Hf2PtS4Se2 (Cm)

This crystal was built from Hf2VS4Se2 (Cm; itself made from HfS2 by substitution) by replacing V by Pt.

How was it computed?
Structure relaxed by rev-vdW-DF2 in the program VASP. Also run on that structure: the hybrid HSE06+D3(BJ) (VASP) and r2SCAN+D3(BJ) (VASP).

Computing times, on virtual CPUs of a shared Intel Xeon server
Method | k-points | One run
rev-vdW-DF2 (VASP) | 9×6×9 | 2.8 min on 12 CPUs
r2SCAN+D3(BJ) (VASP) | 9×6×9 | 8.2 min on 4 CPUs
MGGAC (VASP) | 9×6×9 | 5.3 min on 4 CPUs
HSE06+D3(BJ) (VASP) | 5×3×5 | 38 min on 16 CPUs
One run is the wall time to compute the 9-atom cell from scratch, at fixed geometry with those k-points, plus any analysis of its bands, orbitals and charges, which differs between methods.

Spin-orbit coupling is left out of the properties listed below, though the crystal holds Pt. The formation energy's elemental references include the S8 molecule.

What does the calculation predict?
Property | Method and value
Band gap (eV) | rev-vdW-DF2 gives 0.88, HSE06+D3(BJ) gives 1.58, r2SCAN+D3(BJ) gives 1.12
Formation energy (eV/atom) | rev-vdW-DF2 gives −1.160
Volume per atom (Å³) | rev-vdW-DF2 gives 21.58
Harmonic-mean hole mass (m_e) | rev-vdW-DF2 gives 0.46, r2SCAN+D3(BJ) gives 0.47

In rev-vdW-DF2 the gap is indirect; the valence edge is mainly S p and Se p; the conduction edge is mainly Pt d, Hf d and S p.

Where are the atoms?
{"space_group": "Cm (No. 8)", "abc_angstrom": [18.11, 3.647, 5.883], "angles": [90, 91.05, 90], "sites": [["S", "2a", 0.4476, 0, 0.7549], ["S", "2a", 0.7724, 0, 0.7222], ["S", "2a", 0.2173, 0, 0.2342], ["S", "2a", 0.1195, 0, 0.7725], ["Pt", "2a", 0.6701, 0, 0.0001], ["Se", "2a", 0.8836, 0, 0.2604], ["Se", "2a", 0.5639, 0, 0.2815], ["Hf", "2a", 0.0021, 0, 0.0007], ["Hf", "2a", 0.3236, 0, 0.9736]]}

Pt has 5 S at 2.43 to 2.49 and 1 Se at 2.56 Å.